Tetragonal In8N7Sb from first principles

This crystal was derived from In8As7Sb (P-4m2; itself made from InAs by substitution) by replacing As by N.

The geometry is from r2SCAN (our DFT code, 500 eV cutoff) under symmetry constraints. Values from the hybrid HISS+SOC (our DFT code) and PBEsol (our DFT code) follow a separate relaxation.

Computing times, on virtual CPUs of a shared AMD EPYC server
Method | k-points | One run
r2SCAN (our DFT code) | 4×4×5 | 80 s on 1 CPU
PBEsol (our DFT code) | 4×4×5 | 41 s on 1 CPU
r2SCAN+SOC (our DFT code) | 4×4×5 | 2.4 min on 2 CPUs
TASK (VASP) | 4×4×5 | not given
HISS+SOC (our DFT code) | 2×2×3 | 1.8 min on 6 CPUs
One run is the wall time to compute the 16-atom cell from scratch, at fixed geometry with those k-points, plus any analysis of its bands, orbitals and charges, which differs between methods. Semilocal runs correct the energies, forces and stresses of HISS+SOC (our DFT code) for a coarse k-mesh, and a single run's time leaves them out.

HISS is a doubly range-separated hybrid on PBE, with exact exchange only at middle range. A review of the runs doubts the band gap from HISS+SOC (our DFT code), as the k-points may have missed a band edge, or a crossing of bands.

Band gap (eV): r2SCAN gives 0.00, HISS+SOC gives 0.11, PBEsol gives 0.00
Formation energy (eV/atom): r2SCAN gives 0.072, PBEsol gives 0.164
Volume per atom (Å³): r2SCAN gives 17.40, HISS+SOC gives 16.87, PBEsol gives 17.24
Bulk modulus (GPa): r2SCAN gives 114, PBEsol gives 111

It has no band gap in r2SCAN. The tight-binding model GFN1-xTB disagrees on the bulk modulus, giving 70 GPa. The hybrid HSE06 in the program VASP has no result, as it failed a test of convergence. The hybrid HSE06 in our DFT code has no result, as its electronic state failed the program's own checks.

At 0 K, PBEsol finds no imaginary vibration at the zone centre. In r2SCAN it is unstable against its elements.

The crystal is tetragonal (P-4m2). Its primitive cell in POSCAR format:
In8N7Sb
1.0
-7.3548 0 0
0 -7.3548 0
0 0 5.1477
N In Sb
7 8 1
Direct
0 0 0
0.2343 0.7657 0.5
0.7657 0.2343 0.5
0.5 0 0.0043
0.7657 0.7657 0.5
0 0.5 0.9957
0.2343 0.2343 0.5
0.244 0 0.7671
0.5 0.7864 0.3037
0.7864 0.5 0.6963
0 0.244 0.2329
0.756 0 0.7671
0 0.756 0.2329
0.2136 0.5 0.6963
0.5 0.2136 0.3037
0.5 0.5 0